Crystal record: Zr2WTe6 (C2/m)

This crystal was built from Zr2TaTe6 (C2/m) by replacing Ta by W.

How was it computed?
Structure relaxed by rev-vdW-DF2 in the program VASP. Also run on that structure: the hybrid HSE06 (VASP).

Computing times, on virtual CPUs of a shared AMD EPYC server
Method | k-points | One run
rev-vdW-DF2 (VASP) | 8×8×4 | 95 s on 6 CPUs
r2SCAN+rVV10 (VASP) | 8×8×4 | 6.4 min on 2 CPUs
mBEEF (VASP) | 8×8×4 | 7 min on 2 CPUs
HSE06 (VASP) | 8×8×4 | 1.7 h on 16 CPUs
One run is the wall time to compute the 9-atom cell from scratch, at fixed geometry with those k-points, plus any analysis of its bands, orbitals and charges, which differs between methods. HSE06 (VASP) takes its exact exchange from every second k-point along each axis.

A machine-learned potential finds that this structure, once disturbed, distorts and gains at least 28 meV per atom. HSE06 tends to make a metal's bands too wide and its moments too large, so a GGA is often nearer to measurement. The density of states is a broadened average over interpolated bands, and can be 20% or more from the value at the Fermi level itself.

Where are the atoms?
data_Zr2WTe6
_symmetry_space_group_name_H-M 'C2/m'
_symmetry_Int_Tables_number 12
_cell_length_a 15.076
_cell_length_b 3.767
_cell_length_c 9.426
_cell_angle_alpha 90
_cell_angle_beta 110.31
_cell_angle_gamma 90
loop_
_atom_site_label
_atom_site_fract_x
_atom_site_fract_y
_atom_site_fract_z
Zr1 0.6595 0 0.323
Te1 0.0136 0 0.3048
Te2 0.3107 0 0.3528
Te3 0.6391 0 0.0128
W1 0 0 0

What does the calculation predict?
Formation energy (eV/atom): rev-vdW-DF2 gives −0.515
Volume per atom (Å³): rev-vdW-DF2 gives 27.89
Density of states at E_F (states/eV per atom): rev-vdW-DF2 gives 0.72, HSE06 gives 0.49

It has no band gap in rev-vdW-DF2, and the states at the Fermi level are mainly W d, Te p and Zr d. It has none in HSE06 either.